Crystal record: Ag3LiS2 (Ibam)

Ag3LiS2 was derived from Ag3CuS2 (Ibam; itself made from LiAg3O2 by substitution) by replacing Cu by Li.

How was it computed?
Structure relaxed by PBEsol in the program VASP. Also run on that structure: mBJ (VASP).

Computing times, on virtual CPUs of a shared server
Method | k-points | One run
PBEsol (VASP) | 6×6×6 | 3 min on 4 CPUs
mBJ (VASP) | 6×6×6 | 4.4 min on 8 CPUs
One run is the wall time to compute the 12-atom cell from scratch, at fixed geometry with those k-points, plus any analysis of its bands, orbitals and charges, which differs between methods.

The formation energy's elemental references include the S8 molecule.

Where are the atoms?
The crystal is orthorhombic, Ibam (No. 72), with a = 6.801 Å, b = 11.803 Å, c = 6.184 Å. Its sites are S 8j (0.293, 0.1036, 0); Li 4b (0, 1/2, 1/4); Ag 8e (1/4, 1/4, 1/4), 4c (0, 0, 0). Li has 4 S at 2.42 Å.

What does the calculation predict?
Property | PBEsol | mBJ
Band gap (eV) | 1.39 | 2.34
Formation energy (eV/atom) | −0.364 | n/a
Volume per atom (Å³) | 20.68 | n/a
Harmonic-mean electron mass (m_e) | 0.296 | n/a
Harmonic-mean hole mass (m_e) | 0.47 | n/a

In PBEsol the gap is direct; the valence edge is mainly Ag d and S p; the conduction edge is mainly Ag p. The machine-learned potential PET-MAD-S 1.6+D3(BJ) has no result, as it relaxes the parent to another structure.